Relaxed structures: Sn2S3Te

In Sn2S3Te, one Te atom in 4 was replaced by P or Bi. All runs used one cell of 24 atoms, in which the atoms and the lattice relaxed.

P substituting for Te in Sn2S3Te (P3m1), 1 in 4, relaxed in PBE+D3(BJ) (VASP):
{"group": "P3m1", "cell": {"a": 7.407, "c": 12.227}, "sites": [["P", "1a", 0, 0, 0.2651], ["S", "1b", "1/3", "2/3", 0.7473], ["S", "1c", "2/3", "1/3", 0.503], ["S", "1c", "2/3", "1/3", 0.9876], ["S", "3d", 0.1655, 0.331, 0.9869], ["S", "3d", 0.167, 0.3341, 0.5204], ["S", "3d", 0.3352, 0.1676, 0.7459], ["Sn", "1a", 0, 0, 0.8644], ["Sn", "1b", "1/3", "2/3", 0.4071], ["Sn", "3d", 0.0003, 0.5002, 0.8663], ["Sn", "3d", 0.3194, 0.1597, 0.3914], ["Te", "3d", 0.0083, 0.5042, 0.2309]]}
